CrTi6C4Si (P-6m2)

The starting structure is that of Ti3C2Si (P6_3/mmc), with 1/2 of the Si replaced by Cr in one ordered arrangement.

PBE: plane-wave DFT (VASP), gave the structure
PET-OMat-S: machine-learned potential, relaxed for itself
r2SCAN: meta-GGA DFT (Quantum ESPRESSO), at the PBE geometry

Computing times, on virtual CPUs of a shared server
Method | k-points | One run
PBE (VASP) | 13×13×2 | not given
r2SCAN (Quantum ESPRESSO) | 13×13×2 | 24 min on 16 CPUs
PET-OMat-S | n/a | under 1 s on 1 CPU
One run is the wall time to compute the 12-atom cell from scratch, at fixed geometry with those k-points, plus any analysis of its bands, orbitals and charges, which differs between methods.

The density of states is a broadened average over interpolated bands, and can be 20% or more from the value at the Fermi level itself. The formation energy's elemental references include diamond-cubic C. The spins were started parallel, and another order may lie lower.

Hexagonal, P-6m2 (No. 187), with a = 3.055 Å, c = 18.068 Å
C 2h (1/3, 2/3, 0.1824), 2i (2/3, 1/3, 0.3251)
Si 1b (0, 0, 1/2)
Ti 2i (2/3, 1/3, 0.1198), 2h (1/3, 2/3, 0.3868), 2g (0, 0, 0.2538)
Cr 1a (0, 0, 0)

Property | Method and value
Formation energy (eV/atom) | PBE gives −0.687, PET-OMat-S gives −0.685
Spin moment per atom (μB) | PBE gives 0.17, r2SCAN gives 0.19
Volume per atom (Å³) | PBE gives 12.17, PET-OMat-S gives 12.09
Bulk modulus (GPa) | PET-OMat-S gives 200
Density of states within 0.4 eV of E_F (states/eV per atom) | PBE gives 0.43, r2SCAN gives 0.34

It has no band gap in PBE, and the states at the Fermi level are mainly Ti d.

At 0 K, PET-OMat-S finds no imaginary vibration in a supercell of 48 atoms.